Relaxed structures: Cs2SnI6

Biaxial strain was applied to Cs2SnI6 in the (001) plane. Positive strain is tensile. The atoms and the rest of the lattice relaxed, so that the only stress is the imposed one.

Cs2SnI6 (Fm-3m), relaxed in WC (SIESTA):
{"group": "Fm-3m", "cell": {"a": 11.378}, "sites": [["Cs", "8c", 0.25, 0.25, 0.25], ["I", "24e", 0, 0, 0.2538], ["Sn", "4a", 0, 0, 0]]}

Cs2SnI6 (Fm-3m), -1% biaxial strain in the (001) plane, relaxed in PBEsol (VASP):
{"group": "I4/mmm", "cell": {"a": 8.09, "c": 11.706}, "sites": [["Cs", "4d", 0, 0.5, 0.25], ["I", "4e", 0, 0, 0.2458], ["I", "8h", 0.2493, 0.2493, 0.5], ["Sn", "2a", 0, 0, 0]]}

Cs2SnI6 (Fm-3m), -1% biaxial strain in the (001) plane, relaxed in r2SCAN (VASP):
{"group": "I4/mmm", "cell": {"a": 8.289, "c": 11.964}, "sites": [["Cs", "4d", 0, 0.5, 0.25], ["I", "4e", 0, 0, 0.2416], ["I", "8h", 0.2456, 0.2456, 0], ["Sn", "2a", 0, 0, 0]]}

Cs2SnI6 (Fm-3m), -1% biaxial strain in the (001) plane, relaxed in WC (SIESTA):
{"group": "I4/mmm", "cell": {"a": 7.965, "c": 11.525}, "sites": [["Cs", "4d", 0, 0.5, 0.25], ["I", "4e", 0, 0, 0.2509], ["I", "8h", 0.2441, 0.2441, 0.5], ["Sn", "2a", 0, 0, 0]]}

Cs2SnI6 (Fm-3m), -2% biaxial strain in the (001) plane, relaxed in PBEsol (VASP):
{"group": "I4/mmm", "cell": {"a": 8.008, "c": 11.823}, "sites": [["Cs", "4d", 0, 0.5, 0.25], ["I", "4e", 0, 0, 0.2438], ["I", "8h", 0.2473, 0.2473, 0.5], ["Sn", "2a", 0, 0, 0]]}

Cs2SnI6 (Fm-3m), -2% biaxial strain in the (001) plane, relaxed in r2SCAN (VASP):
{"group": "I4/mmm", "cell": {"a": 8.205, "c": 12.081}, "sites": [["Cs", "4d", 0, 0.5, 0.25], ["I", "4e", 0, 0, 0.2398], ["I", "8h", 0.2476, 0.2476, 0], ["Sn", "2a", 0, 0, 0]]}

Cs2SnI6 (Fm-3m), -2% biaxial strain in the (001) plane, relaxed in WC (SIESTA):
{"group": "I4/mmm", "cell": {"a": 7.885, "c": 11.641}, "sites": [["Cs", "4d", 0, 0.5, 0.25], ["I", "4e", 0, 0, 0.2488], ["I", "8h", 0.2423, 0.2423, 0.5], ["Sn", "2a", 0, 0, 0]]}

Cs2SnI6 (Fm-3m), -3% biaxial strain in the (001) plane, relaxed in PBEsol (VASP):
{"group": "I4/mmm", "cell": {"a": 7.926, "c": 11.936}, "sites": [["Cs", "4d", 0, 0.5, 0.25], ["I", "4e", 0, 0, 0.2421], ["I", "8h", 0.2454, 0.2454, 0.5], ["Sn", "2a", 0, 0, 0]]}

Cs2SnI6 (Fm-3m), -3% biaxial strain in the (001) plane, relaxed in r2SCAN (VASP):
{"group": "I4/mmm", "cell": {"a": 8.122, "c": 12.195}, "sites": [["Cs", "4d", 0, 0.5, 0.25], ["I", "4e", 0, 0, 0.2381], ["I", "8h", 0.2495, 0.2495, 0], ["Sn", "2a", 0, 0, 0]]}

Cs2SnI6 (Fm-3m), -3% biaxial strain in the (001) plane, relaxed in WC (SIESTA):
{"group": "I4/mmm", "cell": {"a": 7.804, "c": 11.758}, "sites": [["Cs", "4d", 0, 0.5, 0.25], ["I", "4e", 0, 0, 0.247], ["I", "8h", 0.2405, 0.2405, 0.5], ["Sn", "2a", 0, 0, 0]]}

Cs2SnI6 (Fm-3m), -3% biaxial strain in the (001) plane, other dimensions held, relaxed in PBEsol (VASP):
{"group": "I4/mmm", "cell": {"a": 7.926, "c": 11.556}, "sites": [["Cs", "4d", 0, 0.5, 0.25], ["I", "4e", 0, 0, 0.2481], ["I", "8h", 0.2455, 0.2455, 0.5], ["Sn", "2a", 0, 0, 0]]}

Cs2SnI6 (Fm-3m), -3% biaxial strain in the (001) plane, other dimensions held, relaxed in r2SCAN (VASP):
{"group": "I4/mmm", "cell": {"a": 8.122, "c": 11.841}, "sites": [["Cs", "4d", 0, 0.5, 0.25], ["I", "4e", 0, 0, 0.2435], ["I", "8h", 0.2495, 0.2495, 0], ["Sn", "2a", 0, 0, 0]]}

Cs2SnI6 (Fm-3m), -3% biaxial strain in the (001) plane, other dimensions held, relaxed in WC (SIESTA):
{"group": "I4/mmm", "cell": {"a": 7.804, "c": 11.378}, "sites": [["Cs", "4d", 0, 0.5, 0.25], ["I", "4e", 0, 0, 0.2526], ["I", "8h", 0.241, 0.241, 0.5], ["Sn", "2a", 0, 0, 0]]}
